Relaxed structures: MgPtSn

One point defect at a time was put into MgPtSn: Mg vacancy; Pt-on-Sn antisite; Mg interstitial. The perfect cell has 24 atoms. Its lattice was held, and the atoms relaxed.

A neutral Mg vacancy in MgPtSn (F-43m), 24-atom cell, relaxed in r2SCAN (VASP):
{"group": "F-43m", "cell": {"a": 12.594}, "sites": [["Mg", "4b", 0, 0, 0.5], ["Mg", "24g", 0.0016, 0.25, 0.75], ["Pt", "16e", 0.1249, 0.1249, 0.6249], ["Pt", "16e", 0.127, 0.127, 0.127], ["Sn", "4c", 0.25, 0.25, 0.25], ["Sn", "4d", 0.25, 0.25, 0.75], ["Sn", "24f", 0, 0, 0.2462]]}

A neutral Mg vacancy in MgPtSn (F-43m), 24-atom cell, relaxed in PBEsol (VASP):
{"group": "F-43m", "cell": {"a": 12.557}, "sites": [["Mg", "4b", 0, 0, 0.5], ["Mg", "24g", 0.0014, 0.25, 0.75], ["Pt", "16e", 0.1248, 0.1248, 0.6248], ["Pt", "16e", 0.1268, 0.1268, 0.1268], ["Sn", "4c", 0.25, 0.25, 0.25], ["Sn", "4d", 0.25, 0.25, 0.75], ["Sn", "24f", 0, 0, 0.2457]]}

A neutral Pt-on-Sn antisite in MgPtSn (F-43m), 24-atom cell, relaxed in r2SCAN (VASP):
{"group": "F-43m", "cell": {"a": 12.594}, "sites": [["Mg", "4a", 0, 0, 0], ["Mg", "4b", 0, 0, 0.5], ["Mg", "24g", 0.0065, 0.25, 0.75], ["Pt", "4d", 0.25, 0.25, 0.75], ["Pt", "16e", 0.1253, 0.1253, 0.6253], ["Pt", "16e", 0.1256, 0.1256, 0.1256], ["Sn", "4c", 0.25, 0.25, 0.25], ["Sn", "24f", 0, 0, 0.2505]]}

A neutral Pt-on-Sn antisite in MgPtSn (F-43m), 24-atom cell, relaxed in PBEsol (VASP):
{"group": "F-43m", "cell": {"a": 12.557}, "sites": [["Mg", "4a", 0, 0, 0], ["Mg", "4b", 0, 0, 0.5], ["Mg", "24g", 0.0067, 0.25, 0.75], ["Pt", "4d", 0.25, 0.25, 0.75], ["Pt", "16e", 0.1256, 0.1256, 0.1256], ["Pt", "16e", 0.1256, 0.1256, 0.6256], ["Sn", "4c", 0.25, 0.25, 0.25], ["Sn", "24f", 0, 0, 0.2506]]}

A neutral Mg interstitial in MgPtSn (F-43m), 24-atom cell, relaxed in r2SCAN (VASP):
{"group": "F-43m", "cell": {"a": 12.594}, "sites": [["Mg", "4a", 0, 0, 0], ["Mg", "16e", 0.123, 0.123, 0.623], ["Mg", "16e", 0.1315, 0.1315, 0.1315], ["Pt", "4c", 0.25, 0.25, 0.25], ["Pt", "4d", 0.25, 0.25, 0.75], ["Pt", "24f", 0, 0, 0.244], ["Sn", "16e", 0.1232, 0.1232, 0.3768], ["Sn", "16e", 0.1301, 0.1301, 0.8699]]}

A neutral Mg interstitial in MgPtSn (F-43m), 24-atom cell, relaxed in PBEsol (VASP):
{"group": "F-43m", "cell": {"a": 12.557}, "sites": [["Mg", "4a", 0, 0, 0], ["Mg", "16e", 0.1229, 0.1229, 0.6229], ["Mg", "16e", 0.1315, 0.1315, 0.1315], ["Pt", "4c", 0.25, 0.25, 0.25], ["Pt", "4d", 0.25, 0.25, 0.75], ["Pt", "24f", 0, 0, 0.2438], ["Sn", "16e", 0.1231, 0.1231, 0.3769], ["Sn", "16e", 0.1302, 0.1302, 0.8698]]}
